Relaxed structures: ZnSe

Films of ZnSe with (110) faces were cut to different thicknesses. Each has the bulk's composition, and bare surfaces. The in-plane lattice was held at the bulk's, and all atoms relaxed.

The (110) surface of ZnSe (F-43m), 6.1 Å film, relaxed in PBE:
6
Lattice="4.0537 0 0 0 5.7329 0 0 0 17.0565" pbc="T T F"
Se 0 4.275 6.358
Zn 2.027 3.097 6.924
Se 2.027 1.254 8.528
Zn 0 5.5 8.528
Zn 2.027 3.097 10.133
Se 0 4.275 10.698

The (110) surface of ZnSe (F-43m), 10.1 Å film, relaxed in PBE:
10
Lattice="4.0537 0 0 0 5.7329 0 0 0 21.1131" pbc="T T F"
Se 0 4.315 6.347
Zn 2.027 3.175 6.984
Zn 0 5.604 8.445
Se 2.027 1.321 8.542
Zn 2.027 2.773 10.557
Se 0 4.228 10.557
Se 2.027 1.321 12.571
Zn 0 5.604 12.668
Zn 2.027 3.175 14.129
Se 0 4.315 14.766

The (110) surface of ZnSe (F-43m), 14.2 Å film, relaxed in PBE:
14
Lattice="4.0537 0 0 0 5.7329 0 0 0 25.1696" pbc="T T F"
Se 0 4.336 6.343
Zn 2.027 3.2 6.991
Zn 0 5.639 8.43
Se 2.027 1.351 8.556
Se 0 4.246 10.536
Zn 2.027 2.803 10.584
Se 2.027 1.358 12.585
Zn 0 5.654 12.585
Zn 2.027 2.803 14.586
Se 0 4.246 14.634
Se 2.027 1.351 16.614
Zn 0 5.639 16.74
Zn 2.027 3.2 18.178
Se 0 4.336 18.827

The (110) surface of ZnSe (F-43m), 18.3 Å film, relaxed in PBE:
18
Lattice="4.0537 0 0 0 5.7329 0 0 0 29.2261" pbc="T T F"
Se 0 4.349 6.343
Zn 2.027 3.215 6.995
Zn 0 5.654 8.428
Se 2.027 1.366 8.56
Se 0 4.26 10.532
Zn 2.027 2.817 10.591
Se 2.027 1.377 12.597
Zn 0 5.675 12.572
Zn 2.027 2.819 14.613
Se 0 4.251 14.613
Se 2.027 1.377 16.63
Zn 0 5.675 16.654
Zn 2.027 2.817 18.635
Se 0 4.26 18.694
Se 2.027 1.366 20.666
Zn 0 5.654 20.798
Zn 2.027 3.215 22.231
Se 0 4.349 22.883
